Relaxed structures: PdF4

The outermost plane of F on both faces of a (100) film of PdF4 was replaced by Cl or Br. The film has 25 atoms in its cell. They relaxed, at the in-plane lattice that an earlier step gave it.

A (100) film of PdF4, about 12 Å thick, relaxed in PBEsol:
25
Lattice="5.5253 0.0005 0 -2.3235 5.013 0 0 0 24.1893" pbc="T T F"
F 0.549 3.562 6.376
F 4.316 0.749 6.613
Pd 2.783 0.067 7.434
F -1.192 4.551 8.125
F 2.683 1.899 8.311
F 0.048 2.061 8.813
F 1.534 4.328 8.976
Pd 1.556 2.521 9.762
F 1.726 0.881 10.599
F 3.226 3.222 10.671
F 4.482 0.873 11.192
F 0.453 3.216 11.22
Pd 4.32 2.475 12.095
F 2.799 1.948 12.997
F -1.23 4.29 12.969
F -0.067 1.796 13.519
F 1.642 4.464 13.591
Pd 3.2 5 14.427
F 1.647 0.726 15.213
F 3.417 3.438 15.377
F 4.486 0.747 15.879
F 0.673 3.359 16.065
Pd 2.782 0.068 16.755
F 2.756 1.745 17.576
F -0.957 4.523 17.813

A (100) film of PdF4, about 12 Å thick, with Cl for the outermost F, relaxed in PBEsol:
25
Lattice="5.5253 0.0005 0 -2.3235 5.013 0 0 0 24.2537" pbc="T T F"
Cl -0.213 3.415 6.195
F 3.898 0.732 6.388
Pd 2.6 0.029 7.559
F 2.892 1.831 8.591
F 0.29 2.039 8.681
F -1.084 4.486 8.722
F 1.717 4.297 8.823
Pd 1.628 2.612 9.823
F 1.661 1.085 10.862
F 3.102 3.425 10.936
F 4.403 1.075 11.053
F 0.349 3.421 11.064
Pd -1.141 2.575 12.127
F 3.015 1.961 13.201
F -1 4.282 13.189
F 0.169 1.769 13.318
F 1.854 4.491 13.391
Pd 0.051 0.089 14.43
F 1.543 0.879 15.431
F 0.568 3.431 15.532
F 3.296 3.648 15.573
F 4.336 0.909 15.662
Pd 0.501 4.899 16.694
F 2.916 1.359 17.866
Cl -0.769 3.77 18.059

A (100) film of PdF4, about 12 Å thick, with Br for the outermost F, relaxed in PBEsol:
25
Lattice="5.5253 0.0005 0 -2.3235 5.013 0 0 0 24.2537" pbc="T T F"
F 3.796 0.634 6.307
Br -0.406 3.192 6.336
Pd 2.542 0.018 7.598
F 2.899 1.859 8.57
F 0.315 2.088 8.654
F 1.737 4.328 8.792
F -1.096 4.532 8.841
Pd 1.655 2.658 9.819
F 1.692 1.148 10.882
F 3.12 3.472 10.949
F 4.429 1.131 11.04
F 0.375 3.47 11.061
Pd -1.11 2.623 12.127
F 3.055 2.009 13.213
F -0.966 4.327 13.192
F 0.204 1.805 13.304
F 1.898 4.545 13.372
Pd 0.081 0.134 14.435
F 0.616 3.439 15.413
F 1.562 0.91 15.462
F 3.33 3.691 15.6
F 4.359 0.927 15.684
Pd 0.515 4.842 16.655
F 2.87 1.225 17.947
Br -0.89 3.502 17.918
